Crystal record: SrPdZn4 (F-43m)

SrPdZn4 was built from SrPdAu4 (F-43m) by replacing Au by Zn.

The geometry is from r2SCAN (our DFT code, 500 eV cutoff) under symmetry constraints. Values from PBEsol (our DFT code), the hybrid HISS+SOC (our DFT code) and the machine-learned potential SevenNet-0 follow a separate relaxation.

Computing times, on virtual CPUs of a shared AMD EPYC server
Method | k-points | One run
r2SCAN (our DFT code) | 8×8×8 | 39 s on 1 CPU
r2SCAN (VASP) | 8×8×8 | not given
PBEsol (our DFT code) | 8×8×8 | 24 s on 1 CPU
MS0 (VASP) | 8×8×8 | not given
HSE06 (VASP) | 8×8×8 | not given
HISS+SOC (our DFT code) | 8×8×8 | 3 min on 16 CPUs
SevenNet-0 | n/a | under 1 s on 1 CPU
One run is the wall time to compute the 6-atom cell from scratch, at fixed geometry with those k-points, plus any analysis of its bands, orbitals and charges, which differs between methods. HSE06 (VASP) takes its exact exchange from every second k-point along each axis.

HISS is a doubly range-separated hybrid on PBE, with exact exchange only at middle range.

{"space_group": "F-43m (No. 216)", "abc_angstrom": [7.428, 7.428, 7.428], "angles": [90, 90, 90], "sites": [["Sr", "4a", 0, 0, 0], ["Pd", "4c", 0.25, 0.25, 0.25], ["Zn", "16e", 0.1225, 0.1225, 0.6225]]}

Formation energy (eV/atom): r2SCAN gives −0.293, PBEsol gives −0.285, SevenNet-0 gives −0.267
Volume per atom (Å³): r2SCAN gives 17.08, PBEsol gives 16.62, HISS+SOC gives 17.43, SevenNet-0 gives 18.25
Bulk modulus (GPa): PBEsol gives 82
Shear modulus (GPa): PBEsol gives 27
Debye temperature from elasticity (K): PBEsol gives 246
Highest TO phonon at Γ (cm⁻¹): PBEsol gives 258, SevenNet-0 gives 226

It has no band gap in r2SCAN. It has none in HSE06 or HISS+SOC either.

At 0 K, PBEsol finds no imaginary vibration at the zone centre, though SevenNet-0 finds it unstable against strain.